Relaxed structures: TiO2

In TiO2, one Ti atom in 8 was replaced by V, In or Er. All runs used one cell of 24 atoms, in which the atoms and the lattice relaxed.

V substituting for Ti in TiO2 (P42/mnm), 1 in 8, spin-polarized, relaxed in PBEsol (VASP):
{"group": "Immm", "cell": {"a": 6.481, "b": 6.495, "c": 11.713}, "sites": [["O", "4e", 0.196, 0, 0], ["O", "4f", 0.1988, 0, 0.5], ["O", "8l", 0, 0.3047, 0.3742], ["O", "8l", 0, 0.3056, 0.1212], ["O", "8m", 0.1959, 0, 0.2503], ["Ti", "2b", 0, 0.5, 0.5], ["Ti", "4i", 0, 0, 0.1246], ["Ti", "4i", 0, 0, 0.3753], ["Ti", "4j", 0, 0.5, 0.2489], ["V", "2d", 0, 0.5, 0]]}

In substituting for Ti in TiO2 (P42/mnm), 1 in 8, relaxed in PBEsol (VASP):
24
Lattice="-4.6549 4.6549 0.0019 4.6264 4.6264 0.0004 0.0152 -4.6421 -5.9769" pbc="T T T"
O 0.851 -0.861 -5.966
O -0.866 0.856 -5.956
O 3.731 0.886 -5.971
In -2.333 2.323 -5.962
Ti 2.268 2.35 -5.963
O 0.878 3.739 -5.957
O -1.42 -1.412 -4.499
Ti 0.04 -0.045 -4.473
O 1.402 1.41 -4.499
Ti -0.098 4.713 -4.448
O -3.299 1.37 -4.29
O -1.381 3.289 -4.289
O 0.909 -0.919 -2.998
O -0.923 0.913 -2.994
Ti 2.229 2.393 -3.016
O 0.887 3.73 -2.955
Ti -2.282 2.269 -2.933
O -0.943 5.561 -2.943
O 1.346 1.352 -1.659
O 3.265 3.271 -1.658
Ti 0.017 -0.024 -1.487
Ti -0.065 4.68 -1.458
O -1.436 3.232 -1.449
O 1.385 6.053 -1.448
